Relaxed structures: MgZn6O7

In MgZn6O7, one Zn atom in 18 (site 3 of 6) was replaced by Al, Ga or Ag. All runs used one cell of 42 atoms, in which the atoms and the lattice relaxed.

Al substituting for Zn (site 3 of 6) in MgZn6O7 (Cm), 1 in 18, relaxed in r2SCAN:
42
Lattice="-2.9466 0 7.3088 7.0066 4.8337 0.0034 -7.0066 4.8337 -0.0034" pbc="T T T"
Zn 0.01 3.222 0.004
Zn 6.997 4.832 0.015
Zn -0.01 6.447 0.011
O -1.111 1.61 0.225
O -1.111 4.835 0.225
O -1.107 8.056 0.286
Mg -4.447 3.222 1.026
Mg 2.561 4.836 1.069
Mg -4.445 6.443 1.065
O 1.483 3.222 1.314
O -5.534 4.822 1.307
O 1.472 6.457 1.311
Zn -1.837 1.609 2.077
Zn -1.837 4.836 2.077
Zn -1.854 8.056 2.108
O -2.955 3.222 2.287
O 4.052 4.834 2.354
O -2.954 6.445 2.35
Zn 0.735 3.222 3.138
Zn -6.259 4.839 3.133
Zn 0.747 6.439 3.136
O -0.37 1.6 3.393
O -0.37 4.845 3.393
O -0.422 8.056 3.563
Zn -3.651 3.222 4.14
Zn 3.329 4.823 4.182
Zn -3.677 6.456 4.179
O -4.768 4.833 4.431
O 2.239 6.445 4.434
O 2.215 3.222 4.464
Zn -1.088 1.614 5.221
Zn -1.088 4.831 5.221
Al -1.099 8.056 5.219
O -2.197 3.222 5.472
O -2.105 6.593 5.464
O -2.105 9.519 5.464
Zn -5.534 4.846 6.236
Zn 1.473 6.433 6.239
Zn 1.458 3.222 6.284
O -6.78 3.222 6.417
O 0.354 4.847 6.557
O -6.653 6.431 6.554

Al substituting for Zn (site 3 of 6) in MgZn6O7 (Cm), 1 in 18, relaxed in PBEsol:
42
Lattice="-2.9414 0 7.3063 6.9984 4.8334 0.0051 -6.9984 4.8334 -0.0051" pbc="T T T"
Zn 0.007 3.222 0.005
Zn 6.986 4.831 0.018
Zn -0.012 6.447 0.013
O -1.112 1.61 0.224
O -1.112 4.834 0.224
O -1.109 8.056 0.283
Mg -4.44 3.222 1.027
Mg 2.558 4.835 1.069
Mg -4.441 6.443 1.064
O 1.474 3.222 1.315
O -5.534 4.821 1.308
O 1.464 6.457 1.313
Zn -1.832 1.608 2.077
Zn -1.832 4.836 2.077
Zn -1.851 8.056 2.107
O -2.945 3.222 2.292
O 4.054 4.834 2.357
O -2.945 6.444 2.352
Zn 0.734 3.222 3.138
Zn -6.251 4.84 3.132
Zn 0.747 6.437 3.137
O -0.368 1.601 3.393
O -0.368 4.844 3.393
O -0.417 8.056 3.552
Zn -3.644 3.222 4.14
Zn 3.327 4.822 4.181
Zn -3.671 6.456 4.176
O -4.759 4.833 4.427
O 2.24 6.445 4.432
O 2.215 3.222 4.461
Zn -1.086 1.615 5.219
Zn -1.086 4.83 5.219
Al -1.097 8.056 5.215
O -2.193 3.222 5.472
O -2.106 6.585 5.465
O -2.106 9.526 5.465
Zn -5.526 4.846 6.231
Zn 1.473 6.431 6.236
Zn 1.458 3.222 6.279
O -6.762 3.222 6.414
O -6.641 6.432 6.545
O 0.357 4.846 6.55

Ga substituting for Zn (site 3 of 6) in MgZn6O7 (Cm), 1 in 18, relaxed in r2SCAN:
42
Lattice="-2.9551 0 7.3236 7.0229 4.8431 0.0019 -7.0229 4.8431 -0.0019" pbc="T T T"
Zn -0.015 0.003 0.028
Zn 0.006 3.229 0.01
Zn -0.015 6.454 0.028
O -1.114 1.617 0.245
O -1.114 4.841 0.245
O -1.108 8.072 0.276
Mg -4.453 3.229 1.051
Mg 2.571 4.843 1.057
Mg -4.452 6.458 1.056
O 1.491 3.229 1.31
O -5.539 4.836 1.306
O 1.484 6.465 1.308
Zn -1.848 1.614 2.093
Zn -1.848 4.843 2.093
Zn -1.871 8.072 2.094
O -2.964 3.229 2.317
O -2.965 6.456 2.349
O 4.057 4.844 2.351
Zn 0.737 3.229 3.133
Zn -6.269 4.861 3.131
Zn 0.754 6.44 3.133
O -0.37 1.608 3.399
O -0.37 4.849 3.399
O -0.4 8.072 3.493
Zn -3.67 3.229 4.166
Zn 3.323 4.839 4.176
Zn -3.7 6.462 4.175
O -4.79 4.841 4.441
O 2.233 6.46 4.443
O 2.22 3.229 4.458
Zn -1.086 1.633 5.23
Zn -1.086 4.825 5.23
Ga -1.104 8.072 5.229
O -2.21 3.229 5.492
O -2.156 6.539 5.485
O -2.156 9.604 5.485
Zn 1.47 3.229 6.281
Zn -5.534 4.865 6.257
Zn 1.489 6.435 6.259
O -6.735 3.229 6.483
O 0.361 4.85 6.562
O -6.661 6.45 6.56

Ga substituting for Zn (site 3 of 6) in MgZn6O7 (Cm), 1 in 18, relaxed in PBEsol:
42
Lattice="-2.9502 0 7.3204 7.0151 4.8429 0.0033 -7.0151 4.8429 -0.0033" pbc="T T T"
Zn 0.003 3.229 0.011
Zn 6.997 4.846 0.033
Zn -0.018 6.454 0.029
O -1.115 1.617 0.244
O -1.115 4.841 0.244
O -1.11 8.071 0.273
Mg -4.447 3.229 1.052
Mg 2.567 4.843 1.058
Mg -4.448 6.457 1.054
O 1.482 3.229 1.311
O -5.539 4.836 1.307
O 1.476 6.464 1.31
Zn -1.843 1.614 2.093
Zn -1.843 4.843 2.093
Zn -1.867 8.071 2.092
O -2.954 3.229 2.321
O 4.059 4.844 2.354
O -2.956 6.456 2.35
Zn 0.737 3.229 3.133
Zn -6.262 4.862 3.131
Zn 0.753 6.438 3.134
O -0.368 1.609 3.399
O -0.368 4.848 3.399
O -0.395 8.071 3.485
Zn -3.663 3.229 4.165
Zn 3.321 4.838 4.175
Zn -3.694 6.462 4.172
O -4.781 4.84 4.437
O 2.234 6.46 4.441
O 2.219 3.229 4.455
Zn -1.084 1.633 5.228
Zn -1.084 4.824 5.228
Ga -1.103 8.071 5.226
O -2.207 3.229 5.492
O -2.157 6.532 5.485
O -2.157 9.61 5.485
Zn 1.47 3.229 6.276
Zn -5.526 4.866 6.251
Zn 1.489 6.434 6.255
O -6.718 3.229 6.478
O 0.365 4.85 6.554
O -6.65 6.45 6.55

Ga substituting for Zn (site 3 of 6) in MgZn6O7 (Cm), 1 in 18, relaxed in HSE06:
42
Lattice="-2.9607 0 7.3499 7.0415 4.8611 0.004 -7.0415 4.8611 -0.004" pbc="T T T"
Zn -0.011 0 0.03
Zn 0.008 3.241 0.005
Zn -0.011 6.481 0.03
O -1.114 1.622 0.245
O -1.114 4.86 0.245
O -1.111 8.102 0.281
Mg -4.467 3.241 1.055
Mg 2.578 4.861 1.06
Mg -4.464 6.482 1.056
O 1.498 3.241 1.311
O -5.55 4.855 1.312
O 1.491 6.488 1.316
Zn -1.856 1.62 2.098
Zn -1.856 4.861 2.098
Zn -1.879 8.102 2.104
O -2.975 3.241 2.323
O 4.064 4.862 2.358
O -2.977 6.48 2.354
Zn 0.741 3.241 3.139
Zn -6.285 4.88 3.144
Zn 0.757 6.463 3.148
O -0.371 1.616 3.408
O -0.371 4.866 3.408
O -0.402 8.102 3.513
Zn -3.681 3.241 4.181
Zn 3.333 4.853 4.191
Zn -3.708 6.489 4.187
O 2.223 3.241 4.474
O -4.801 4.861 4.459
O 2.241 6.481 4.463
Zn -1.084 1.637 5.247
Zn -1.084 4.844 5.247
Ga -1.105 8.102 5.252
O -2.211 3.241 5.507
O -2.157 6.568 5.504
O -2.157 9.636 5.504
Zn 1.478 3.241 6.308
Zn -5.547 4.885 6.282
Zn 1.494 6.458 6.286
O -6.755 3.241 6.508
O 0.364 4.867 6.588
O -6.678 6.476 6.584

Ag substituting for Zn (site 3 of 6) in MgZn6O7 (Cm), 1 in 18, spin-polarized, relaxed in r2SCAN:
42
Lattice="-2.9303 0 7.3636 7.002 4.8637 0.0172 -7.002 4.8637 -0.0172" pbc="T T T"
Zn -0.018 3.242 0.029
Zn -7.002 4.867 0.012
Zn 0 6.481 0.03
O -1.105 8.106 0.205
O -1.103 1.617 0.304
O -1.103 4.867 0.304
Mg 2.577 4.86 1.035
Mg -4.425 6.489 1.018
Mg -4.427 3.242 1.121
O 1.497 3.242 1.301
O -5.499 4.878 1.285
O 1.503 6.47 1.302
Zn -1.875 8.106 2.039
Zn -1.853 1.632 2.132
Zn -1.853 4.853 2.132
O -2.963 6.481 2.341
O -2.955 3.242 2.432
O 4.039 4.867 2.358
Zn 0.755 3.242 3.125
Zn -6.265 4.88 3.111
Zn 0.737 6.468 3.128
O -0.314 8.106 3.183
O -0.355 1.633 3.423
O -0.355 4.852 3.423
Zn 3.314 4.884 4.195
Zn -3.688 6.464 4.178
Zn -3.689 3.242 4.257
O 2.237 3.242 4.44
O -4.818 4.856 4.462
O 2.184 6.493 4.479
Zn -1.067 1.658 5.26
Zn -1.067 4.827 5.26
Ag -1.048 8.106 5.273
O -2.304 0.181 5.543
O -2.304 6.303 5.543
O -2.206 3.242 5.554
Zn 1.505 3.242 6.267
Zn -5.489 4.878 6.319
Zn 1.513 6.471 6.336
O 0.398 4.854 6.577
O -6.604 6.495 6.56
O -6.451 3.242 6.771

Ag substituting for Zn (site 3 of 6) in MgZn6O7 (Cm), 1 in 18, spin-polarized, relaxed in PBEsol:
42
Lattice="-2.9307 0 7.3536 6.9992 4.8606 0.0157 -6.9992 4.8606 -0.0157" pbc="T T T"
Zn -0.021 3.24 0.028
Zn -7.001 4.863 0.014
Zn -0.002 6.479 0.03
O -1.108 8.101 0.21
O -1.104 1.616 0.299
O -1.104 4.865 0.299
Mg 2.575 4.856 1.034
Mg -4.424 6.485 1.019
Mg -4.428 3.24 1.114
O 1.489 3.24 1.301
O -5.506 4.875 1.288
O 1.494 6.466 1.304
Zn -1.869 8.101 2.046
Zn -1.85 1.631 2.126
Zn -1.85 4.85 2.126
O -2.954 6.477 2.341
O -2.948 3.24 2.426
O 4.045 4.864 2.357
Zn 0.751 3.24 3.123
Zn -6.264 4.876 3.114
Zn 0.735 6.465 3.129
O -0.315 8.101 3.2
O -0.356 1.631 3.419
O -0.356 4.85 3.419
Zn -3.683 3.24 4.248
Zn 3.315 4.879 4.188
Zn -3.684 6.463 4.173
O 2.236 3.24 4.433
O -4.81 4.854 4.452
O 2.19 6.488 4.468
Zn -1.07 1.653 5.252
Zn -1.07 4.828 5.252
Ag -1.065 8.101 5.276
O -2.302 0.174 5.537
O -2.204 3.24 5.547
O -2.302 6.306 5.537
Zn 1.502 3.24 6.258
Zn -5.49 4.873 6.303
Zn 1.509 6.468 6.319
O -6.6 6.49 6.546
O 0.399 4.851 6.562
O -6.448 3.24 6.748

Ag substituting for Zn (site 3 of 6) in MgZn6O7 (Cm), 1 in 18, spin-polarized, relaxed in HSE06:
42
Lattice="-2.8934 0 7.4136 6.9741 4.8868 0.0413 -6.9741 4.8868 -0.0413" pbc="T T T"
Zn -0.011 3.258 0.029
O -1.108 8.145 0.199
O -1.091 1.618 0.298
O -1.091 4.898 0.298
Mg -4.421 6.515 1.017
Mg 2.553 4.887 1.059
Mg -4.424 3.258 1.153
O 1.49 3.258 1.324
O -5.489 4.896 1.287
O 1.485 6.507 1.328
Zn -1.911 8.145 2.01
Zn -1.84 1.635 2.137
Zn -1.84 4.881 2.137
O -2.966 6.504 2.348
O -2.941 3.258 2.442
O 4.008 4.899 2.389
Zn -6.234 4.923 3.112
Zn 0.763 3.258 3.162
Zn 0.74 6.48 3.153
O -0.363 8.145 3.195
O -0.353 1.644 3.448
O -0.353 4.871 3.448
Zn -3.64 6.505 4.218
Zn -3.662 3.258 4.28
Zn 3.334 4.898 4.259
O 2.234 3.258 4.493
O -4.801 4.879 4.495
O 2.173 6.524 4.536
Ag -0.786 8.145 5.241
Zn -1.057 1.661 5.302
Zn -1.057 4.855 5.302
O -2.211 0.106 5.557
O -2.19 3.258 5.592
O -2.211 6.41 5.557
Zn 1.508 3.258 6.327
Zn -5.442 4.919 6.375
Zn 1.532 6.483 6.416
O 0.403 4.876 6.646
O -6.571 6.527 6.605
O -6.444 3.258 6.843
Zn -9.852 4.878 7.365
Zn -2.878 6.524 7.406
